Relaxed structures: Ba3In2Ge4

In Ba3In2Ge4, one Ge atom in 12 (next to 3 In) was replaced by Ga, As or Sb. All runs used one cell of 27 atoms, in which the atoms and the lattice relaxed.

Ba3In2Ge4 (C2/m), relaxed in HSE06:
{"group": "C2/m", "cell": {"a": 13.417, "b": 4.438, "c": 9.463, "beta": 110.91}, "sites": [["Ba", "2a", 0, 0, 0], ["Ba", "4i", 0.1035, 0.5, 0.6811], ["Ge", "4i", 0.1053, 0, 0.3962], ["Ge", "4i", 0.211, 0.5, 0.043], ["In", "4i", 0.2015, 0.5, 0.3388]]}

Ga substituting for Ge (next to 3 In) in Ba3In2Ge4 (C2/m), 1 in 12, relaxed in r2SCAN:
27
Lattice="-6.6333 -6.7357 -0.0006 -6.6333 6.7357 -0.0006 3.3503 0 -8.8658" pbc="T T T"
Ba -3.275 -2.241 -8.863
Ba -3.275 2.241 -8.863
Ge -7.246 -2.246 -8.494
Ge -0.589 0 -8.504
Ge -7.246 2.246 -8.494
Ba -5.746 -4.434 -6.04
Ba -5.741 0 -5.991
Ba -5.746 4.434 -6.04
In -8.464 -2.23 -5.927
In -1.723 0 -5.893
In -8.464 2.23 -5.927
Ge -3.173 -2.218 -5.358
Ge -3.173 2.218 -5.358
Ga -9.836 0 -5.251
Ge -6.771 -2.224 -3.542
Ge -0.006 0 -3.545
Ge -6.771 2.224 -3.542
In -1.505 -2.222 -3.003
In -1.505 2.222 -3.003
In -8.206 0 -2.903
Ba -4.177 -4.464 -2.836
Ba -4.2 0 -2.838
Ba -4.177 4.464 -2.836
Ge -2.639 -2.234 -0.39
Ge -2.639 2.234 -0.39
Ge -9.274 0 -0.306
Ba -13.259 0 -0.002

Ga substituting for Ge (next to 3 In) in Ba3In2Ge4 (C2/m), 1 in 12, relaxed in PBEsol:
27
Lattice="-6.4596 -6.7234 -0.0038 -6.4596 6.7234 -0.0038 3.2582 0 -8.738" pbc="T T T"
Ba -3.192 -2.236 -8.737
Ba -3.192 2.236 -8.737
Ge -7.054 -2.239 -8.378
Ge -0.562 0 -8.393
Ge -7.054 2.239 -8.378
Ba -5.613 -4.409 -5.953
Ba -5.613 4.409 -5.953
In -8.278 -2.216 -5.856
Ba -5.599 0 -5.896
In -8.278 2.216 -5.856
In -1.687 0 -5.827
Ge -3.125 -2.21 -5.258
Ge -3.125 2.21 -5.258
Ga -9.659 0 -5.139
Ge -6.568 -2.215 -3.522
Ge 0.077 0 -3.542
Ge -6.568 2.215 -3.522
In -1.435 -2.206 -2.949
In -1.435 2.206 -2.949
Ba -4.056 -4.434 -2.803
In -7.981 0 -2.849
Ba -4.086 0 -2.809
Ba -4.056 4.434 -2.803
Ge -2.576 -2.229 -0.381
Ge -2.576 2.229 -0.381
Ge -9.049 0 -0.295
Ba -12.912 0 -0.016

Ga substituting for Ge (next to 3 In) in Ba3In2Ge4 (C2/m), 1 in 12, relaxed in HSE06:
27
Lattice="-6.6297 -6.7292 -0.0147 -6.6297 6.7292 -0.0147 3.3296 0 -8.855" pbc="T T T"
Ba -3.292 -2.237 -8.866
Ba -3.292 2.237 -8.866
Ge -7.262 -2.242 -8.498
Ge -0.605 0 -8.497
Ge -7.262 2.242 -8.498
Ba -5.759 -4.419 -6.057
Ba -5.759 4.419 -6.057
Ba -5.753 0 -6.001
In -8.477 -2.228 -5.932
In -1.729 0 -5.885
In -8.477 2.228 -5.932
Ge -3.192 -2.211 -5.352
Ge -3.192 2.211 -5.352
Ga -9.878 0 -5.257
Ge -6.769 -2.221 -3.565
Ge 0.018 0 -3.563
Ge -6.769 2.221 -3.565
In -1.505 -2.214 -3.016
In -1.505 2.214 -3.016
In -8.214 0 -2.926
Ba -4.175 -4.453 -2.837
Ba -4.206 0 -2.841
Ba -4.175 4.453 -2.837
Ge -2.635 -2.23 -0.405
Ge -2.635 2.23 -0.405
Ge -9.266 0 -0.326
Ba -13.251 0 -0.03

As substituting for Ge (next to 3 In) in Ba3In2Ge4 (C2/m), 1 in 12, relaxed in r2SCAN:
27
Lattice="-6.6728 -6.7089 -0.0143 -6.6728 6.7089 -0.0143 3.3524 0 -8.8296" pbc="T T T"
Ba -3.301 -2.253 -8.813
Ba -3.301 2.253 -8.813
Ge -7.322 -2.218 -8.513
Ge -0.64 0 -8.479
Ge -7.322 2.218 -8.513
Ba -5.767 -4.494 -6.044
Ba -5.756 0 -6.038
Ba -5.767 4.494 -6.044
In -8.406 -2.269 -5.888
In -1.772 0 -5.883
In -8.406 2.269 -5.888
As -9.905 0 -5.449
Ge -3.246 -2.248 -5.338
Ge -3.246 2.248 -5.338
Ge -6.782 -2.228 -3.52
Ge -0.112 0 -3.51
Ge -6.782 2.228 -3.52
In -1.561 -2.239 -2.954
In -1.561 2.239 -2.954
In -8.133 0 -2.853
Ba -4.208 -4.489 -2.844
Ba -4.2 0 -2.816
Ba -4.208 4.489 -2.844
Ge -2.717 -2.246 -0.358
Ge -9.393 0 -0.375
Ge -2.717 2.246 -0.358
Ba -0.03 0 -0.043

As substituting for Ge (next to 3 In) in Ba3In2Ge4 (C2/m), 1 in 12, relaxed in PBEsol:
27
Lattice="-6.5071 -6.6758 -0.0035 -6.5071 6.6758 -0.0035 3.2831 0 -8.724" pbc="T T T"
Ba -3.22 -2.238 -8.701
Ba -3.22 2.238 -8.701
Ge -7.123 -2.216 -8.393
Ge -0.612 0 -8.367
Ge -7.123 2.216 -8.393
Ba -5.611 -4.489 -5.951
Ba -5.624 0 -5.954
Ba -5.611 4.489 -5.951
In -8.198 -2.275 -5.807
In -1.75 0 -5.808
In -8.198 2.275 -5.807
As -9.655 0 -5.326
Ge -3.216 -2.236 -5.24
Ge -3.216 2.236 -5.24
Ge -6.542 -2.226 -3.484
Ge -0.075 0 -3.478
Ge -6.542 2.226 -3.484
In -1.501 -2.234 -2.91
In -1.501 2.234 -2.91
Ba -4.097 -4.474 -2.803
In -7.909 0 -2.836
Ba -4.085 0 -2.778
Ba -4.097 4.474 -2.803
Ge -9.165 0 -0.367
Ge -2.654 -2.23 -0.349
Ge -2.654 2.23 -0.349
Ba -0.021 0 -0.037

As substituting for Ge (next to 3 In) in Ba3In2Ge4 (C2/m), 1 in 12, relaxed in HSE06:
27
Lattice="-6.6718 -6.7011 -0.0222 -6.6718 6.7011 -0.0222 3.3413 0 -8.8128" pbc="T T T"
Ba -3.308 -2.25 -8.803
Ba -3.308 2.25 -8.803
Ge -7.333 -2.213 -8.504
Ge -0.648 0 -8.461
Ge -7.333 2.213 -8.504
Ba -5.776 -4.493 -6.047
Ba -5.76 0 -6.047
Ba -5.776 4.493 -6.047
In -8.412 -2.264 -5.885
In -1.781 0 -5.872
In -8.412 2.264 -5.885
As -9.907 0 -5.434
Ge -3.261 -2.248 -5.324
Ge -3.261 2.248 -5.324
Ge -6.772 -2.227 -3.535
Ge -0.115 0 -3.511
Ge -6.772 2.227 -3.535
In -1.566 -2.24 -2.957
In -1.566 2.24 -2.957
In -8.135 0 -2.874
Ba -4.213 -4.483 -2.837
Ba -4.197 0 -2.81
Ba -4.213 4.483 -2.837
Ge -2.719 -2.246 -0.364
Ge -9.391 0 -0.396
Ge -2.719 2.246 -0.364
Ba -0.035 0 -0.042

Sb substituting for Ge (next to 3 In) in Ba3In2Ge4 (C2/m), 1 in 12, relaxed in r2SCAN:
27
Lattice="-6.6846 -6.7753 -0.0203 -6.6846 6.7753 -0.0203 3.3494 0 -8.8669" pbc="T T T"
Ba -3.344 -2.266 -8.853
Ba -3.344 2.266 -8.853
Ge -7.324 -2.292 -8.554
Ge -7.324 2.292 -8.554
Ge -0.662 0 -8.527
Ba -5.788 -4.527 -6.087
Ba -5.839 0 -6.059
Ba -5.788 4.527 -6.087
In -8.385 -2.408 -5.94
In -1.781 0 -5.914
In -8.385 2.408 -5.94
Sb -9.894 0 -5.481
Ge -3.27 -2.237 -5.358
Ge -3.27 2.237 -5.358
Ge -0.102 0 -3.553
Ge -6.803 -2.266 -3.521
Ge -6.803 2.266 -3.521
In -1.567 -2.242 -2.975
In -1.567 2.242 -2.975
Ba -4.214 -4.497 -2.831
In -8.134 0 -2.818
Ba -4.225 0 -2.832
Ba -4.214 4.497 -2.831
Ge -2.709 -2.235 -0.364
Ge -9.439 0 -0.369
Ge -2.709 2.235 -0.364
Ba -0.021 0 -0.144

Sb substituting for Ge (next to 3 In) in Ba3In2Ge4 (C2/m), 1 in 12, relaxed in PBEsol:
27
Lattice="-6.5114 -6.745 -0.0154 -6.5114 6.745 -0.0154 3.2687 0 -8.7576" pbc="T T T"
Ba -3.255 -2.253 -8.743
Ba -3.255 2.253 -8.743
Ge -7.126 -2.279 -8.443
Ge -0.633 0 -8.417
Ge -7.126 2.279 -8.443
Ba -5.637 -4.51 -6.002
Ba -5.699 0 -5.975
Ba -5.637 4.51 -6.002
In -8.183 -2.403 -5.866
In -8.183 2.403 -5.866
In -1.756 0 -5.841
Sb -9.654 0 -5.375
Ge -3.24 -2.226 -5.262
Ge -3.24 2.226 -5.262
Ge -6.567 -2.26 -3.495
Ge -0.057 0 -3.525
Ge -6.567 2.26 -3.495
In -1.506 -2.235 -2.934
In -1.506 2.235 -2.934
Ba -4.099 -4.484 -2.796
In -7.901 0 -2.786
Ba -4.107 0 -2.798
Ba -4.099 4.484 -2.796
Ge -2.644 -2.227 -0.359
Ge -9.2 0 -0.359
Ge -2.644 2.227 -0.359
Ba -0.016 0 -0.133

Sb substituting for Ge (next to 3 In) in Ba3In2Ge4 (C2/m), 1 in 12, relaxed in HSE06:
27
Lattice="-6.684 -6.7638 -0.0282 -6.684 6.7638 -0.0282 3.3387 0 -8.8518" pbc="T T T"
Ba -3.352 -2.263 -8.844
Ba -3.352 2.263 -8.844
Ge -7.334 -2.284 -8.548
Ge -0.671 0 -8.511
Ge -7.334 2.284 -8.548
Ba -5.797 -4.521 -6.093
Ba -5.845 0 -6.066
Ba -5.797 4.521 -6.093
In -8.394 -2.399 -5.937
In -1.789 0 -5.903
In -8.394 2.399 -5.937
Sb -9.907 0 -5.473
Ge -3.285 -2.235 -5.344
Ge -3.285 2.235 -5.344
Ge -0.098 0 -3.555
Ge -6.798 -2.262 -3.538
Ge -6.798 2.262 -3.538
In -1.571 -2.239 -2.979
In -1.571 2.239 -2.979
Ba -4.218 -4.489 -2.826
In -8.14 0 -2.836
Ba -4.224 0 -2.827
Ba -4.218 4.489 -2.826
Ge -2.709 -2.234 -0.372
Ge -9.432 0 -0.386
Ge -2.709 2.234 -0.372
Ba -0.024 0 -0.14
